Relaxed structures: CoNi3Ge2Si2

Biaxial strain was applied to CoNi3Ge2Si2 in the (001) plane. Positive strain is tensile. Indices refer to the conventional cell of the ordered crystal (Pm). The atoms and the rest of the lattice relaxed, so that the only stress is the imposed one.

CoNi3Ge2Si2 (Pm), relaxed in PBE (VASP):
{"group": "Pm", "cell": {"a": 5.311, "b": 3.315, "c": 5.837, "beta": 90.17}, "sites": [["Co", "1a", 0.5067, 0, 0.3062], ["Ge", "1a", 0.1859, 0, 0.5766], ["Ge", "1a", 0.6817, 0, 0.9249], ["Ni", "1a", 0.0092, 0, 0.193], ["Ni", "1b", 0.4979, 0.5, 0.6873], ["Ni", "1b", 0.9992, 0.5, 0.8139], ["Si", "1b", 0.3174, 0.5, 0.0849], ["Si", "1b", 0.8021, 0.5, 0.4132]]}

CoNi3Ge2Si2 (Pm), -0.75% biaxial strain in the (001) plane, relaxed in PBE (VASP):
{"group": "Pm", "cell": {"a": 5.271, "b": 3.29, "c": 5.88, "beta": 90.18}, "sites": [["Co", "1a", 0.5067, 0, 0.3057], ["Ge", "1a", 0.1856, 0, 0.5751], ["Ge", "1a", 0.6818, 0, 0.9262], ["Ni", "1a", 0.0091, 0, 0.1935], ["Ni", "1b", 0.4982, 0.5, 0.6879], ["Ni", "1b", 0.9995, 0.5, 0.8134], ["Si", "1b", 0.317, 0.5, 0.0839], ["Si", "1b", 0.8021, 0.5, 0.4145]]}

CoNi3Ge2Si2 (Pm), -1.5% biaxial strain in the (001) plane, relaxed in PBE (VASP):
{"group": "Pm", "cell": {"a": 5.231, "b": 3.265, "c": 5.924, "beta": 90.19}, "sites": [["Co", "1a", 0.5066, 0, 0.305], ["Ge", "1a", 0.1854, 0, 0.5737], ["Ge", "1a", 0.6819, 0, 0.9274], ["Ni", "1a", 0.009, 0, 0.194], ["Ni", "1b", 0.4985, 0.5, 0.6885], ["Ni", "1b", 0.9998, 0.5, 0.8128], ["Si", "1b", 0.3166, 0.5, 0.0829], ["Si", "1b", 0.8021, 0.5, 0.4157]]}

CoNi3Ge2Si2 (Pm), -2.25% biaxial strain in the (001) plane, relaxed in PBE (VASP):
{"group": "Pm", "cell": {"a": 5.192, "b": 3.24, "c": 5.971, "beta": 90.19}, "sites": [["Co", "1a", 0.5065, 0, 0.3042], ["Ge", "1a", 0.1853, 0, 0.5723], ["Ge", "1a", 0.6822, 0, 0.9286], ["Ni", "1a", 0.0087, 0, 0.1948], ["Ni", "1b", 0.0002, 0.5, 0.8121], ["Ni", "1b", 0.499, 0.5, 0.6891], ["Si", "1b", 0.316, 0.5, 0.0818], ["Si", "1b", 0.8021, 0.5, 0.417]]}

CoNi3Ge2Si2 (Pm), -2.25% biaxial strain in the (001) plane, other dimensions held, relaxed in PBE (VASP):
{"group": "Pm", "cell": {"a": 5.192, "b": 3.24, "c": 5.837, "beta": 90.17}, "sites": [["Co", "1a", 0.5078, 0, 0.3066], ["Ge", "1a", 0.1839, 0, 0.5744], ["Ge", "1a", 0.6805, 0, 0.9266], ["Ni", "1a", 0.0101, 0, 0.1923], ["Ni", "1b", 0.4971, 0.5, 0.6873], ["Ni", "1b", 0.9983, 0.5, 0.814], ["Si", "1b", 0.3181, 0.5, 0.0832], ["Si", "1b", 0.8042, 0.5, 0.4156]]}
